Relaxed structures: Ta2NbN3

In Ta2NbN3, a fraction x of the N atoms was replaced by C. Every composition used one cell of 12 atoms with 6 of these sites, and the atoms and the lattice relaxed.

Ta2NbN3 (started in Amm2), relaxed in HSE06:
{"group": "Pm", "cell": {"a": 2.93, "b": 2.87, "c": 7.752, "beta": 100.89}, "sites": [["N", "1a", 0.1112, 0, 0.2225], ["N", "1a", 0.4456, 0, 0.8912], ["N", "1a", 0.7765, 0, 0.5531], ["Nb", "1b", 0.3329, 0.5, 0.6658], ["Ta", "1b", 0, 0.5, 0.0001], ["Ta", "1b", 0.667, 0.5, 0.334]]}

Ta2NbN3 (Amm2), relaxed in HISS:
{"group": "Amm2", "cell": {"a": 2.863, "b": 2.921, "c": 15.178}, "sites": [["N", "2a", 0, 0, 0.1113], ["N", "2a", 0, 0, 0.4457], ["N", "2a", 0, 0, 0.7764], ["Nb", "2b", 0.5, 0, 0.3329], ["Ta", "2b", 0.5, 0, 0.0001], ["Ta", "2b", 0.5, 0, 0.667]]}

Ta2NbCN2 (Cm), relaxed in r2SCAN:
{"group": "Cm", "cell": {"a": 5.955, "b": 5.735, "c": 7.875, "beta": 100.81}, "sites": [["C", "2a", 0.2246, 0, 0.891], ["C", "2a", 0.389, 0.5, 0.5502], ["N", "2a", 0.0528, 0, 0.223], ["N", "2a", 0.059, 0.5, 0.2229], ["N", "2a", 0.2224, 0.5, 0.896], ["N", "2a", 0.3864, 0, 0.5506], ["Nb", "4b", 0.166, 0.2491, 0.6655], ["Ta", "4b", 0.0002, 0.2499, 0.0006], ["Ta", "4b", 0.3334, 0.2514, 0.3338]]}

Ta2NbCN2 (Cm), relaxed in PBEsol:
{"group": "Cm", "cell": {"a": 5.922, "b": 5.708, "c": 7.827, "beta": 100.84}, "sites": [["C", "2a", 0.2243, 0, 0.8905], ["C", "2a", 0.3891, 0.5, 0.5511], ["N", "2a", 0.0528, 0, 0.223], ["N", "2a", 0.0589, 0.5, 0.2228], ["N", "2a", 0.2223, 0.5, 0.895], ["N", "2a", 0.3866, 0, 0.5515], ["Nb", "4b", 0.1661, 0.2494, 0.6657], ["Ta", "4b", 0.0002, 0.2499, 0.0003], ["Ta", "4b", 0.3334, 0.2511, 0.3337]]}

Ta2NbCN2 (Cm), relaxed in HSE06:
{"group": "Cm", "cell": {"a": 5.932, "b": 5.711, "c": 7.846, "beta": 100.76}, "sites": [["C", "2a", 0.2248, 0, 0.8904], ["C", "2a", 0.3892, 0.5, 0.5509], ["N", "2a", 0.0529, 0, 0.2229], ["N", "2a", 0.059, 0.5, 0.2228], ["N", "2a", 0.2223, 0.5, 0.8954], ["N", "2a", 0.3866, 0, 0.5513], ["Nb", "4b", 0.1657, 0.2492, 0.6654], ["Ta", "4b", 0.0002, 0.2499, 0.0005], ["Ta", "4b", 0.3334, 0.2512, 0.3339]]}

Ta2NbCN2 (Cm), relaxed in HISS:
{"group": "Cm", "cell": {"a": 5.913, "b": 5.694, "c": 7.83, "beta": 100.72}, "sites": [["C", "2a", 0.2251, 0, 0.8906], ["C", "2a", 0.3891, 0.5, 0.5505], ["N", "2a", 0.0529, 0, 0.2228], ["N", "2a", 0.0591, 0.5, 0.2227], ["N", "2a", 0.2224, 0.5, 0.8956], ["N", "2a", 0.3866, 0, 0.551], ["Nb", "4b", 0.1654, 0.2491, 0.6652], ["Ta", "4b", 0.0003, 0.25, 0.0008], ["Ta", "4b", 0.3334, 0.2513, 0.3341]]}

Ta2NbC2N (Cm), relaxed in PBEsol:
{"group": "Cm", "cell": {"a": 5.988, "b": 5.71, "c": 7.915, "beta": 100.94}, "sites": [["C", "2a", 0.057, 0.5, 0.2231], ["C", "2a", 0.2193, 0.5, 0.8897], ["C", "2a", 0.2252, 0, 0.8897], ["C", "2a", 0.3902, 0.5, 0.5519], ["N", "2a", 0.0555, 0, 0.2268], ["N", "2a", 0.3856, 0, 0.5525], ["Nb", "4b", 0.167, 0.2501, 0.6664], ["Ta", "4b", 0.3334, 0.2509, 0.3341], ["Ta", "4b", 0.4999, 0.2494, 0.9994]]}

Ta2NbC2N (Cm), relaxed in HSE06:
{"group": "Cm", "cell": {"a": 6.007, "b": 5.708, "c": 7.938, "beta": 100.96}, "sites": [["C", "2a", 0.0572, 0.5, 0.2226], ["C", "2a", 0.2183, 0.5, 0.8896], ["C", "2a", 0.2258, 0, 0.89], ["C", "2a", 0.3904, 0.5, 0.5518], ["N", "2a", 0.0554, 0, 0.2274], ["N", "2a", 0.3855, 0, 0.5525], ["Nb", "4b", 0.1674, 0.25, 0.6663], ["Ta", "4b", 0.3333, 0.2512, 0.3348], ["Ta", "4b", 0.4997, 0.249, 0.9987]]}

Ta2NbC2N (Cm), relaxed in HISS:
{"group": "Cm", "cell": {"a": 5.994, "b": 5.686, "c": 7.923, "beta": 100.96}, "sites": [["C", "2a", 0.0574, 0.5, 0.2219], ["C", "2a", 0.2178, 0.5, 0.8899], ["C", "2a", 0.2264, 0, 0.8904], ["C", "2a", 0.3904, 0.5, 0.5517], ["N", "2a", 0.0552, 0, 0.2276], ["N", "2a", 0.3856, 0, 0.5524], ["Nb", "4b", 0.1674, 0.25, 0.666], ["Ta", "4b", 0.3333, 0.2515, 0.3355], ["Ta", "4b", 0.4995, 0.2485, 0.9982]]}

Ta4Nb2C5N (Cm), relaxed in PBEsol:
{"group": "Cm", "cell": {"a": 6.019, "b": 5.71, "c": 7.965, "beta": 100.91}, "sites": [["C", "2a", 0.055, 0.5, 0.2216], ["C", "2a", 0.2219, 0.5, 0.8929], ["C", "2a", 0.2244, 0, 0.8923], ["C", "2a", 0.386, 0, 0.5512], ["C", "2a", 0.3896, 0.5, 0.5518], ["N", "2a", 0.0564, 0, 0.2244], ["Nb", "4b", 0.1667, 0.2501, 0.6665], ["Ta", "4b", 0.3334, 0.2498, 0.3335], ["Ta", "4b", 0.4999, 0.2489, 0.9997]]}

Ta4Nb2C5N (Cm), relaxed in HSE06:
{"group": "Cm", "cell": {"a": 6.045, "b": 5.704, "c": 7.991, "beta": 100.94}, "sites": [["C", "2a", 0.0546, 0.5, 0.2205], ["C", "2a", 0.2213, 0.5, 0.8938], ["C", "2a", 0.2252, 0, 0.8924], ["C", "2a", 0.3853, 0, 0.5514], ["C", "2a", 0.3903, 0.5, 0.5521], ["N", "2a", 0.0569, 0, 0.2248], ["Nb", "4b", 0.1666, 0.2498, 0.6656], ["Ta", "4b", 0.334, 0.2496, 0.3349], ["Ta", "4b", 0.4993, 0.2482, 0.9987]]}

Ta4Nb2C5N (Cm), relaxed in HISS:
{"group": "Cm", "cell": {"a": 6.033, "b": 5.684, "c": 7.983, "beta": 100.93}, "sites": [["C", "2a", 0.0539, 0.5, 0.2173], ["C", "2a", 0.2194, 0.5, 0.8941], ["C", "2a", 0.227, 0, 0.8926], ["C", "2a", 0.3858, 0, 0.5522], ["C", "2a", 0.3901, 0.5, 0.5528], ["N", "2a", 0.057, 0, 0.2252], ["Nb", "4b", 0.1661, 0.2499, 0.6633], ["Ta", "4b", 0.3349, 0.2497, 0.3376], ["Ta", "4b", 0.4991, 0.247, 0.9985]]}

Ta2NbC3 (Amm2), relaxed in r2SCAN:
{"group": "Amm2", "cell": {"a": 2.864, "b": 3.049, "c": 15.851}, "sites": [["C", "2a", 0, 0, 0.1108], ["C", "2a", 0, 0, 0.4461], ["C", "2a", 0, 0, 0.7764], ["Nb", "2b", 0.5, 0, 0.3332], ["Ta", "2b", 0.5, 0, 0.667], ["Ta", "2b", 0.5, 0, 0.9997]]}

Ta2NbC3 (started in Amm2), relaxed in HSE06:
{"group": "Pm", "cell": {"a": 3.041, "b": 2.85, "c": 8.048, "beta": 100.88}, "sites": [["C", "1a", 0.1096, 0, 0.2199], ["C", "1a", 0.4462, 0, 0.8922], ["C", "1a", 0.7774, 0, 0.5545], ["Nb", "1b", 0.3325, 0.5, 0.6653], ["Ta", "1b", 0.6682, 0.5, 0.337], ["Ta", "1b", 0.9994, 0.5, 0.9979]]}

Ta2NbC3 (started in Amm2), relaxed in HISS:
{"group": "Pm", "cell": {"a": 3.035, "b": 2.837, "c": 8.04, "beta": 100.86}, "sites": [["C", "1a", 0.109, 0, 0.2186], ["C", "1a", 0.4462, 0, 0.8927], ["C", "1a", 0.7774, 0, 0.5549], ["Nb", "1b", 0.3317, 0.5, 0.6635], ["Ta", "1b", 0.6694, 0.5, 0.3388], ["Ta", "1b", 0.9997, 0.5, 0.9981]]}
